Relaxed structures: Ba2MgBiO6

In Ba2MgBiO6, one Mg atom in 4 was replaced by Ca or Cd. All runs used one cell of 40 atoms, in which the atoms and the lattice relaxed.

Ca substituting for Mg in Ba2MgBiO6 (Fm-3m), 1 in 4, relaxed in r2SCAN (VASP):
{"group": "Pm-3m", "cell": {"a": 8.431}, "sites": [["Ba", "8g", 0.2474, 0.2474, 0.2474], ["Bi", "1a", 0, 0, 0], ["Bi", "3c", 0, 0.5, 0.5], ["Ca", "1b", 0.5, 0.5, 0.5], ["Mg", "3d", 0, 0, 0.5], ["O", "6e", 0, 0, 0.2495], ["O", "6f", 0.2398, 0.5, 0.5], ["O", "12h", 0, 0.2479, 0.5]]}

Ca substituting for Mg in Ba2MgBiO6 (Fm-3m), 1 in 4, relaxed in PBEsol (VASP):
{"group": "Pm-3m", "cell": {"a": 8.393}, "sites": [["Ba", "8g", 0.2474, 0.2474, 0.2474], ["Bi", "1a", 0, 0, 0], ["Bi", "3c", 0, 0.5, 0.5], ["Ca", "1b", 0.5, 0.5, 0.5], ["Mg", "3d", 0, 0, 0.5], ["O", "6e", 0, 0, 0.2504], ["O", "6f", 0.2412, 0.5, 0.5], ["O", "12h", 0, 0.2474, 0.5]]}

Cd substituting for Mg in Ba2MgBiO6 (Fm-3m), 1 in 4, relaxed in r2SCAN (VASP):
40
Lattice="-8.3876 0.0012 0.0021 0.0012 -8.405 -0.0192 -0.0021 0.0192 8.4064" pbc="T T T"
O -6.29 -8.356 0.032
Mg -4.198 -8.402 -0.012
Bi -0.004 -8.402 -0.013
O -4.152 -6.305 -0.003
O -0.051 -6.299 -0.009
Bi -4.199 -4.199 -0.003
Mg -0.005 -4.2 -0.004
O -8.346 -2.099 0.003
O -4.245 -2.093 -0.002
O -2.098 -4.153 0.131
O -4.394 -4.188 2.049
O -4.154 -8.389 2.085
Ba -6.314 -6.322 2.068
Ba -2.082 -6.329 2.061
O -8.266 -4.189 2.096
Ba -6.31 -2.078 2.092
Ba -2.087 -2.081 2.088
O -0.052 0.005 2.109
O -2.052 -4.382 4.021
Bi -4.199 -8.392 4.191
Mg -0.005 -8.393 4.19
O -2.098 -8.251 4.236
O -8.258 -6.294 4.198
O -4.404 -6.34 4.207
Cd -4.2 -4.19 4.201
Bi -0.006 -4.19 4.2
O -0.142 -2.086 4.203
O -3.996 -2.039 4.194
O -6.302 -0.128 4.165
O -6.348 -3.997 4.38
O -8.348 -8.384 6.292
Ba -6.312 -6.298 6.313
Ba -2.09 -6.301 6.309
O -0.134 -4.19 6.305
Ba -6.317 -2.05 6.34
Ba -2.086 -2.057 6.333
O -4.246 0.01 6.316
O -4.005 -4.191 6.352
O -6.302 -4.226 8.27
O -2.11 -0.023 8.369

Cd substituting for Mg in Ba2MgBiO6 (Fm-3m), 1 in 4, relaxed in PBEsol (VASP):
40
Lattice="-8.3457 0.0021 0.0051 0.0021 -8.3755 -0.0511 -0.0051 0.0511 8.3763" pbc="T T T"
Mg -4.176 -8.372 -0.043
Bi -0.004 -8.373 -0.045
O -4.068 -6.287 -0.025
O -0.107 -6.272 -0.036
Bi -4.177 -4.184 -0.017
Mg -0.005 -4.185 -0.02
O -8.248 -2.095 0.002
O -4.287 -2.081 -0.009
O -6.253 -8.272 0.057
O -2.084 -4.08 0.206
O -4.07 -8.34 2.042
Ba -6.292 -6.3 2.031
Ba -2.063 -6.321 2.007
O -4.504 -4.167 2.033
O -8.144 -4.162 2.072
Ba -6.283 -2.06 2.079
Ba -2.073 -2.065 2.069
O -0.109 0.009 2.106
O -2.047 -4.444 3.893
Bi -4.179 -8.346 4.146
Mg -0.006 -8.347 4.143
O -6.275 -0.196 4.094
O -2.085 -8.121 4.249
O -8.14 -6.259 4.165
O -4.507 -6.296 4.18
Cd -4.18 -4.158 4.171
Bi -0.007 -4.159 4.169
O -0.22 -2.058 4.177
O -3.853 -2.02 4.163
O -6.313 -3.872 4.449
O -8.251 -8.326 6.236
Ba -6.287 -6.252 6.273
Ba -2.077 -6.256 6.263
O -0.216 -4.154 6.271
O -3.856 -4.149 6.309
Ba -6.297 -1.996 6.335
Ba -2.068 -2.016 6.311
O -4.29 0.024 6.3
O -6.276 -4.237 8.136
O -2.107 -0.045 8.286
